Relaxed structures: VHfTa2Si2

In VHfTa2Si2 at 6 GPa, every Si atom was replaced by C or Ge. Each began in the structure of VHfTa2Si2, and the atoms and the lattice relaxed at 6 GPa within its symmetry.

VHfTa2Si2 (Amm2), at 6 GPa, relaxed in r2SCAN (VASP):
{"group": "Amm2", "cell": {"a": 4.396, "b": 3.496, "c": 12.163}, "sites": [["Hf", "2b", 0.5, 0, 0.093], ["Si", "2a", 0, 0, 0.2552], ["Si", "2b", 0.5, 0, 0.7546], ["Ta", "2a", 0, 0, 0.5903], ["Ta", "2b", 0.5, 0, 0.4029], ["V", "2a", 0, 0, 0.904]]}

VHfTa2C2 (Amm2), at 6 GPa, relaxed in r2SCAN (VASP):
{"group": "Amm2", "cell": {"a": 4.518, "b": 3.035, "c": 11.55}, "sites": [["C", "2a", 0, 0, 0.3217], ["C", "2b", 0.5, 0, 0.686], ["Hf", "2b", 0.5, 0, 0.0509], ["Ta", "2a", 0, 0, 0.6868], ["Ta", "2b", 0.5, 0, 0.3175], ["V", "2a", 0, 0, 0.9371]]}

VHfTa2C2 (Amm2), at 6 GPa, relaxed in LDA (VASP):
{"group": "Amm2", "cell": {"a": 4.446, "b": 3.006, "c": 11.425}, "sites": [["C", "2a", 0, 0, 0.3228], ["C", "2b", 0.5, 0, 0.6852], ["Hf", "2b", 0.5, 0, 0.0493], ["Ta", "2a", 0, 0, 0.6874], ["Ta", "2b", 0.5, 0, 0.3173], ["V", "2a", 0, 0, 0.938]]}

VHfTa2Ge2 (Amm2), at 6 GPa, relaxed in r2SCAN (VASP):
{"group": "Amm2", "cell": {"a": 4.567, "b": 3.471, "c": 12.368}, "sites": [["Ge", "2a", 0, 0, 0.7447], ["Ge", "2b", 0.5, 0, 0.2461], ["Hf", "2b", 0.5, 0, 0.9103], ["Ta", "2a", 0, 0, 0.4162], ["Ta", "2b", 0.5, 0, 0.5934], ["V", "2a", 0, 0, 0.0893]]}

VHfTa2Ge2 (Amm2), at 6 GPa, relaxed in LDA (VASP):
{"group": "Amm2", "cell": {"a": 4.499, "b": 3.41, "c": 12.284}, "sites": [["Ge", "2a", 0, 0, 0.7442], ["Ge", "2b", 0.5, 0, 0.2465], ["Hf", "2b", 0.5, 0, 0.911], ["Ta", "2a", 0, 0, 0.4171], ["Ta", "2b", 0.5, 0, 0.5929], ["V", "2a", 0, 0, 0.0882]]}
